Relaxed structures: EuAgAs

The amount of Sn in EuAgAs was varied, by putting it in place of one As atom in cells of 24 and 12 atoms. In each cell the atoms and the lattice relaxed.

Sn substituting for As in EuAgAs (P63/mmc), 25% Sn, spin-polarized, relaxed in PBE (VASP):
12
Lattice="4.6015 0 0 -2.3007 3.985 0 0 0 16.1673" pbc="T T T"
As 0 2.657 1.837
Ag 2.301 1.328 2.063
Eu 0 0 3.944
Sn 2.301 1.328 6.063
Ag 0 2.657 6.063
Eu 0 0 8.181
Ag 2.301 1.328 10.063
As 0 2.657 10.288
Eu 0 0 12.153
As 2.301 1.328 14.146
Ag 0 2.657 14.146
Eu 0 0 16.14
